Crystal record: Ni2AuSn (Pm-3m)

Ni2AuSn was modelled from Ni2AuSn (Fm-3m; itself made from Ni2CuSn by substitution) by rearranging the Sn and Au atoms into a pattern of space group Pm-3m.

We optimised the atoms and lattice with plane-wave PBE, keeping the symmetry. For comparison we relaxed it with the machine-learned potential MACE-MPA-0 and r2SCAN.

Computing times, on virtual CPUs of a shared Intel Xeon (Granite Rapids) server
Method | k-points | One run
PBE | 5×5×5 | 75 s on 1 CPU
r2SCAN | 5×5×5 | 57 s on 1 CPU
MACE-MPA-0 | n/a | under 1 s on 1 CPU
One run is the wall time to compute the 16-atom cell from scratch, at fixed geometry with those k-points, plus any analysis of its bands, orbitals and charges, which differs between methods.

The density of states is a broadened average over interpolated bands, and can be 20% or more from the value at the Fermi level itself. PBE: This metal's shear constants change too much with the k-mesh or smearing to give. The properties listed below are for a state with no moment on Ni.

The crystal is cubic (Pm-3m). Its primitive cell in POSCAR format:
Ni2AuSn
1.0
6.2149 0 0
0 -6.2149 0
0 0 -6.2149
Ni Sn Au
8 4 4
Direct
0.2573 0.7427 0.7573
0.2573 0.2573 0.2427
0.7427 0.7427 0.2427
0.7427 0.2573 0.7573
0.7427 0.2573 0.2427
0.7427 0.7427 0.7573
0.2573 0.2573 0.7573
0.2573 0.7427 0.2427
0.5 0.5 0.5
0.5 0 0
0 0.5 0
0.5 0.5 0
0 0 0.5
0 0 0
0 0.5 0.5
0.5 0 0.5

At 0 K, MACE-MPA-0 finds it unstable, with imaginary vibration at the zone centre (down to 26i cm⁻¹). In PBE another ordering, of space group Fm-3m, lies 55 meV/atom lower.

Property | Method and value
Formation energy (eV/atom) | PBE gives −0.050, MACE-MPA-0 gives −0.060, r2SCAN gives −0.006
Volume per atom (Å³) | PBE gives 15.00, MACE-MPA-0 gives 14.86, r2SCAN gives 14.49
Bulk modulus (GPa) | PBE gives 142, MACE-MPA-0 gives 144
Density of states within 0.4 eV of E_F (states/eV per atom) | PBE gives 0.56, r2SCAN gives 0.48

It has no band gap in PBE, and the states at the Fermi level are mainly Ni d.